Relaxed structures: Sr2InBi5

The crystal structure of Sr2InBi5 was changed from I4/mmm to Cmmm or Fmmm. The composition was held, and the atoms and the lattice relaxed within each structure's symmetry.

Sr2InBi5 (I4/mmm), started as I4/mmm, relaxed in r2SCAN (our DFT code):
{"group": "I4/mmm", "cell": {"a": 7.142, "c": 9.991}, "sites": [["Bi", "2b", 0, 0, 0.5], ["Bi", "8f", 0.25, 0.25, 0.25], ["In", "2a", 0, 0, 0], ["Sr", "4c", 0, 0.5, 0]]}

Sr2InBi5 (I4/mmm), started as I4/mmm, relaxed in rVV10 (our DFT code):
{"group": "I4/mmm", "cell": {"a": 7.19, "c": 10.176}, "sites": [["Bi", "2b", 0, 0, 0.5], ["Bi", "8f", 0.25, 0.25, 0.25], ["In", "2a", 0, 0, 0], ["Sr", "4c", 0, 0.5, 0]]}

Sr2InBi5 (I4/mmm), started as I4/mmm, relaxed in r2SCAN+SOC (our DFT code):
{"group": "I4/mmm", "cell": {"a": 7.322, "c": 9.621}, "sites": [["Bi", "2b", 0, 0, 0.5], ["Bi", "8f", 0.25, 0.25, 0.25], ["In", "2a", 0, 0, 0], ["Sr", "4c", 0, 0.5, 0]]}

Sr2InBi5 (I4/mmm), started as I4/mmm, relaxed in HSE03 (our DFT code):
{"group": "I4/mmm", "cell": {"a": 7.128, "c": 9.94}, "sites": [["Bi", "2b", 0, 0, 0.5], ["Bi", "8f", 0.25, 0.25, 0.25], ["In", "2a", 0, 0, 0], ["Sr", "4c", 0, 0.5, 0]]}

Sr2InBi5 (I4/mmm), started as I4/mmm, relaxed in BLYP (SIESTA):
{"group": "I4/mmm", "cell": {"a": 7.389, "c": 10.462}, "sites": [["Bi", "2b", 0, 0, 0.5], ["Bi", "8f", 0.25, 0.25, 0.25], ["In", "2a", 0, 0, 0], ["Sr", "4c", 0, 0.5, 0]]}

Sr2InBi5 (Cmmm), relaxed in PBEsol (GPAW):
{"group": "Cmmm", "cell": {"a": 9.708, "b": 10.088, "c": 4.972}, "sites": [["Bi", "2d", 0, 0, 0.5], ["Bi", "4f", 0.25, 0.25, 0.5], ["Bi", "4g", 0.242, 0.5, 0], ["In", "2c", 0, 0.5, 0.5], ["Sr", "4i", 0, 0.244, 0]]}

Sr2InBi5 (Cmmm), relaxed in rVV10 (our DFT code):
{"group": "Cmmm", "cell": {"a": 10.091, "b": 10.374, "c": 5.015}, "sites": [["Bi", "2d", 0, 0, 0.5], ["Bi", "4f", 0.25, 0.25, 0.5], ["Bi", "4g", 0.2486, 0.5, 0], ["In", "2c", 0, 0.5, 0.5], ["Sr", "4i", 0, 0.2474, 0]]}

Sr2InBi5 (Cmmm), relaxed in r2SCAN+SOC (our DFT code):
{"group": "Cmmm", "cell": {"a": 9.627, "b": 10.324, "c": 5.174}, "sites": [["Bi", "2d", 0, 0, 0.5], ["Bi", "4f", 0.25, 0.25, 0.5], ["Bi", "4g", 0.2307, 0.5, 0], ["In", "2c", 0, 0.5, 0.5], ["Sr", "4i", 0, 0.2347, 0]]}

Sr2InBi5 (Cmmm), relaxed in HSE06 (our DFT code):
{"group": "Cmmm", "cell": {"a": 9.412, "b": 10.055, "c": 5.296}, "sites": [["Bi", "2d", 0, 0, 0.5], ["Bi", "4f", 0.25, 0.25, 0.5], ["Bi", "4g", 0.2349, 0.5, 0], ["In", "2c", 0, 0.5, 0.5], ["Sr", "4i", 0, 0.2367, 0]]}

Sr2InBi5 (Cmmm), relaxed in HSE03 (our DFT code):
{"group": "Cmmm", "cell": {"a": 9.427, "b": 10.068, "c": 5.3}, "sites": [["Bi", "2d", 0, 0, 0.5], ["Bi", "4f", 0.25, 0.25, 0.5], ["Bi", "4g", 0.235, 0.5, 0], ["In", "2c", 0, 0.5, 0.5], ["Sr", "4i", 0, 0.2369, 0]]}

Sr2InBi5 (Cmmm), relaxed in BLYP (SIESTA):
{"group": "Cmmm", "cell": {"a": 10.294, "b": 10.835, "c": 5.121}, "sites": [["Bi", "2d", 0, 0, 0.5], ["Bi", "4f", 0.25, 0.25, 0.5], ["Bi", "4g", 0.2489, 0, 0], ["In", "2c", 0, 0.5, 0.5], ["Sr", "4i", 0, 0.2462, 0]]}
